Relaxed structures: KAgO2

Films of KAgO2 with (010) faces were cut to different thicknesses. Each has the bulk's composition, and bare surfaces. Indices refer to the conventional cell of the ordered crystal (P21/c). The in-plane lattice was held at the bulk's, and all atoms relaxed.

The (010) surface of KAgO2 (P21/c), 3.7 Å film, relaxed in PBEsol (VASP):
8
Lattice="5.5513 0.0053 0 -1.0949 5.8188 0 0 0 15.9017" pbc="T T F"
K 0.505 2.911 6.599
O 3.825 1.322 7.406
O 2.705 4.503 7.408
Ag 5.201 0.005 7.95
Ag 2.425 0.002 7.952
O 1.049 1.319 8.495
O -0.07 4.501 8.493
K 3.281 2.914 9.303

The (010) surface of KAgO2 (P21/c), 5.6 Å film, relaxed in PBEsol (VASP):
12
Lattice="5.5513 0.0053 0 -1.0949 5.8188 0 0 0 17.7615" pbc="T T F"
K -0.531 3.01 6.502
O 1.622 1.519 6.655
Ag 2.784 0.128 7.234
O 3.352 4.881 7.506
O 0.474 4.735 8.294
Ag 0 0 8.881
K 2.228 2.912 8.881
O 3.982 1.089 9.467
O 1.105 0.943 10.255
Ag 1.672 5.697 10.527
O 2.834 4.305 11.106
K 4.987 2.815 11.26

The (010) surface of KAgO2 (P21/c), 7.4 Å film, relaxed in PBEsol (VASP):
16
Lattice="5.5513 0.0053 0 -1.0949 5.8188 0 0 0 19.6214" pbc="T T F"
K 4.977 2.909 6.495
O 1.501 1.429 6.864
Ag 2.731 0.048 7.338
O 3.303 4.785 7.496
O 0.375 4.578 8.294
K 2.223 2.902 8.908
Ag 4.41 5.732 8.857
O 3.856 0.918 9.406
O 1.08 0.916 10.215
K 4.999 2.904 10.714
Ag 1.635 5.729 10.765
O 3.151 4.581 11.327
O 0.528 4.783 12.126
Ag 5.506 0.051 12.284
O 4.277 1.432 12.758
K 2.201 2.907 13.126
